In3GaSc2N6 (Cm)

In3GaSc2N6 was derived from In3GaAl2N6 (Cm; itself made from AlN by substitution) by replacing Al by Sc.

We optimised the atoms and lattice with plane-wave PBEsol in VASP, keeping the symmetry. For comparison we relaxed it with the machine-learned potential PET-OMAD-S.

Computing times, on virtual CPUs of a shared server
Method | k-points | One run
PBEsol (VASP) | 8×5×8 | 3.2 min on 12 CPUs
PET-OMAD-S | n/a | under 1 s on 1 CPU
One run is the wall time to compute the 12-atom cell from scratch, at fixed geometry with those k-points, plus any analysis of its bands, orbitals and charges, which differs between methods.

Property | PBEsol | PET-OMAD-S
Band gap (eV) | 1.10 | n/a
Formation energy (eV/atom) | −0.671 | −0.669
Volume per atom (Å³) | 14.32 | 14.32
Bulk modulus (GPa) | n/a | 142
Harmonic-mean electron mass (m_e) | 0.177 | n/a
Harmonic-mean hole mass (m_e) | 0.45 | n/a

In PBEsol the gap is direct; the valence edge is mainly N p; the conduction edge is mainly N s and In s.

At 0 K, PET-OMAD-S finds no imaginary vibration in a supercell of 48 atoms.

The crystal is monoclinic (Cm). Its primitive cell in fractional coordinates:
a, b, c = 3.461, 5.479, 9.227 Å; α, β, γ = 90.13°, 100.81°, 90°
N 0.8949 0.8965 0.7898
N 0.444 0.354 0.8881
N 0.2217 0.8977 0.4434
N 0.7791 0.3739 0.5581
N 0.5493 0.8958 0.0986
N 0.1107 0.3737 0.2214
Sc 0.7802 0.9954 0.5604
Sc 0.1084 0.9945 0.2168
Ga 0.4454 0.9985 0.8909
In 0.8912 0.4994 0.7824
In 0.222 0.5003 0.4441
In 0.553 0.5003 0.106

Sc has 4 N at 2.07 to 2.15 Å; In has 4 N at 2.13 to 2.18 Å; Ga has 4 N at 1.95 to 2.04 Å.